Computed properties of TaHf7N4 (P3m1)

TaHf7N4 was built from TaNb7N4 (P3m1; itself made from Nb2N by substitution) by replacing Nb by Hf.

How was it computed?
r2SCAN: meta-GGA DFT (our DFT code), gave the structure
HSE06: hybrid DFT (our DFT code), relaxed for itself
PBEsol: plane-wave DFT (our DFT code), relaxed for itself
MACE-MPA-0: machine-learned potential, relaxed for itself

Computing times, on virtual CPUs of a shared AMD EPYC server
Method | k-points | One run
r2SCAN (our DFT code) | 12×12×2 | 3 min on 1 CPU
r2SCAN (VASP) | 12×12×2 | not given
PBEsol (our DFT code) | 12×12×2 | 2.1 min on 1 CPU
r2SCAN+SOC (our DFT code) | 12×12×2 | 3.1 min on 2 CPUs
mBEEF (VASP) | 12×12×2 | not given
HSE06 (our DFT code) | 11×11×2 | 1.9 min on 12 CPUs
HSE12s (our DFT code) | 11×11×2 | 1.8 min on 12 CPUs
MACE-MPA-0 | n/a | under 1 s on 1 CPU
One run is the wall time to compute the 12-atom cell from scratch, at fixed geometry with those k-points, plus any analysis of its bands, orbitals and charges, which differs between methods.

HSE06 tends to make a metal's bands too wide and its moments too large, so a GGA is often nearer to measurement. The density of states is a broadened average over interpolated bands, and can be 20% or more from the value at the Fermi level itself.

What does the calculation predict?
Formation energy (eV/atom): r2SCAN gives −1.318, HSE06 gives −1.258, PBEsol gives −1.290, MACE-MPA-0 gives −1.243
Volume per atom (Å³): r2SCAN gives 15.17, HSE06 gives 15.20, PBEsol gives 14.90, MACE-MPA-0 gives 15.26
Bulk modulus (GPa): MACE-MPA-0 gives 203
Density of states within 0.4 eV of E_F (states/eV per atom): r2SCAN gives 0.52, HSE06 gives 0.42, PBEsol gives 0.59

It has no band gap in r2SCAN, and the states at the Fermi level are mainly Hf d. It has none in HSE06 or HSE12s either.

What is known of its stability?
At 0 K, MACE-MPA-0 finds no imaginary vibration in a supercell of 48 atoms.

Where are the atoms?
The crystal is trigonal (P3m1). Its primitive cell in extended XYZ format, in Å:
12
Lattice="3.2011 0 0 -1.6005 2.7722 0 0 0 20.5119" pbc="T T T"
N 0 0 2.607
N 0 0 7.777
N 0 0 12.724
N 0 0 17.931
Hf 1.601 0.924 1.314
Hf 0 1.848 3.892
Hf 1.601 0.924 6.482
Hf 1.601 0.924 11.455
Hf 0 1.848 14.045
Hf 1.601 0.924 16.635
Hf 0 1.848 19.221
Ta 0 1.848 8.988